Relaxed structures: FeCo2NiB2

Biaxial strain was applied to FeCo2NiB2 in the (001) plane. Positive strain is tensile. Indices refer to the conventional cell of the ordered crystal (Cm). The atoms and the rest of the lattice relaxed, so that the only stress is the imposed one.

FeCo2NiB2 (Cm), spin-polarized, relaxed in PBE (Quantum ESPRESSO):
{"group": "Cm", "cell": {"a": 7.029, "b": 4.211, "c": 5.015, "beta": 134.44}, "sites": [["B", "4b", 0.4977, 0.2478, 0.999], ["Co", "2a", 0.166, 0.5, 0.4943], ["Co", "2a", 0.1673, 0, 0.8379], ["Fe", "2a", 0.3353, 0, 0.5002], ["Ni", "2a", 0.3359, 0.5, 0.1696]]}

FeCo2NiB2 (Cm), -1% biaxial strain in the (001) plane, spin-polarized, relaxed in PBE (Quantum ESPRESSO):
{"group": "Cm", "cell": {"a": 6.958, "b": 4.17, "c": 5.016, "beta": 133.82}, "sites": [["B", "4b", 0.0013, 0.2478, 0.9991], ["Co", "2a", 0.1674, 0.5, 0.8342], ["Co", "2a", 0.3271, 0.5, 0.492], ["Fe", "2a", 0.1663, 0, 0.5029], ["Ni", "2a", 0.3365, 0, 0.1727]]}

FeCo2NiB2 (Cm), +1% biaxial strain in the (001) plane, spin-polarized, relaxed in PBE (Quantum ESPRESSO) (doubtful):
{"group": "Cm", "cell": {"a": 7.086, "b": 4.254, "c": 5.01, "beta": 134.89}, "sites": [["B", "4b", 0.4974, 0.2364, 0.9962], ["Co", "2a", 0.166, 0, 0.4893], ["Co", "2a", 0.1686, 0.5, 0.8379], ["Fe", "2a", 0.3329, 0, 0.1714], ["Ni", "2a", 0.3378, 0.5, 0.5091]]}

FeCo2NiB2 (Cm), +2% biaxial strain in the (001) plane, spin-polarized, relaxed in PBE (Quantum ESPRESSO) (doubtful):
{"group": "Cm", "cell": {"a": 7.019, "b": 4.296, "c": 5.014, "beta": 134.36}, "sites": [["B", "4b", 0.4988, 0.2297, 0.9959], ["Co", "2a", 0.1677, 0, 0.8384], ["Co", "2a", 0.3192, 0, 0.4852], ["Fe", "2a", 0.3407, 0.5, 0.1718], ["Ni", "2a", 0.1746, 0.5, 0.5128]]}

FeCo2NiB2 (Cm), +2% biaxial strain in the (001) plane, other dimensions held, spin-polarized, relaxed in PBE (Quantum ESPRESSO) (doubtful):
{"group": "Cm", "cell": {"a": 7.16, "b": 4.296, "c": 5.064, "beta": 134.94}, "sites": [["B", "4b", 0.003, 0.269, 0.0043], ["Co", "2a", 0.3301, 0, 0.1606], ["Co", "2a", 0.3349, 0.5, 0.515], ["Fe", "2a", 0.1679, 0.5, 0.8284], ["Ni", "2a", 0.1612, 0, 0.4874]]}
